Relaxed structures: WMoO6

In WMoO6 at 6 GPa, every W atom was replaced by Cr or Te. Each began in the structure of WMoO6, and the atoms and the lattice relaxed at 6 GPa within its symmetry.

CrMoO6 (Amm2), at 6 GPa, relaxed in PBE (VASP) (doubtful):
{"group": "Amm2", "cell": {"a": 6.921, "b": 5.509, "c": 5.566}, "sites": [["Cr", "2a", 0, 0, 0.1073], ["Mo", "2b", 0.5, 0, 0.9161], ["O", "4c", 0.2364, 0, 0.9912], ["O", "4d", 0, 0.2312, 0.2786], ["O", "4e", 0.5, 0.2461, 0.7186]]}

TeMoO6 (Amm2), at 6 GPa, relaxed in PBE (VASP):
{"group": "Amm2", "cell": {"a": 7.484, "b": 5.384, "c": 5.408}, "sites": [["Mo", "2b", 0.5, 0, 0.9486], ["O", "4c", 0.2527, 0, 0.013], ["O", "4d", 0, 0.2497, 0.7614], ["O", "4e", 0.5, 0.2497, 0.2452], ["Te", "2a", 0, 0, 0.0122]]}
